Relaxed structures: LaCuGe

Films of LaCuGe with (11-20) faces were cut to different thicknesses. Each has the bulk's composition, and bare surfaces. Indices refer to the conventional cell of the ordered crystal (P63/mmc). The in-plane lattice was held at the bulk's, and all atoms relaxed.

The (11-20) surface of LaCuGe (P63/mmc), 4.3 Å film, relaxed in PBEsol (VASP):
12
Lattice="8.0263 0 0 0 7.4133 0 0 0 15.1408" pbc="T T F"
Ge 2.007 1.338 6.512
Ge 6.02 6.075 6.512
Cu 6.02 1.043 6.608
Cu 2.007 6.371 6.608
La 0 3.707 6.675
La 4.013 3.707 6.675
La 0 0 8.466
La 4.013 0 8.466
Cu 2.007 2.664 8.533
Cu 6.02 4.749 8.533
Ge 6.02 2.369 8.629
Ge 2.007 5.045 8.629

The (11-20) surface of LaCuGe (P63/mmc), 6.4 Å film, relaxed in PBEsol (VASP):
18
Lattice="8.0263 0 0 0 7.4133 0 0 0 17.2816" pbc="T T F"
Ge 2.007 1.361 6.457
Ge 6.02 6.052 6.457
La 0 3.707 6.562
La 4.013 3.707 6.562
Cu 6.02 1.025 6.723
Cu 2.007 6.389 6.723
La 0 0 8.641
La 4.013 0 8.641
Cu 2.007 2.437 8.641
Ge 6.02 2.573 8.641
Ge 2.007 4.841 8.641
Cu 6.02 4.977 8.641
Cu 6.02 1.025 10.559
Cu 2.007 6.389 10.559
La 0 3.707 10.719
La 4.013 3.707 10.719
Ge 2.007 1.361 10.824
Ge 6.02 6.052 10.824

The (11-20) surface of LaCuGe (P63/mmc), 8.6 Å film, relaxed in PBEsol (VASP):
24
Lattice="8.0263 0 0 0 7.4133 0 0 0 19.4224" pbc="T T F"
Ge 2.007 1.394 6.49
Ge 6.02 6.019 6.49
La 0 3.707 6.599
La 4.013 3.707 6.599
Cu 6.02 0.979 6.698
Cu 2.007 6.434 6.698
La 0 0 8.606
La 4.013 0 8.606
Ge 6.02 2.511 8.602
Ge 2.007 4.902 8.602
Cu 2.007 2.456 8.706
Cu 6.02 4.958 8.706
Cu 6.02 1.251 10.716
Cu 2.007 6.162 10.716
Ge 2.007 1.196 10.82
La 0 3.707 10.816
La 4.013 3.707 10.816
Ge 6.02 6.218 10.82
Cu 2.007 2.727 12.725
Cu 6.02 4.686 12.725
La 0 0 12.823
La 4.013 0 12.823
Ge 6.02 2.313 12.932
Ge 2.007 5.101 12.932
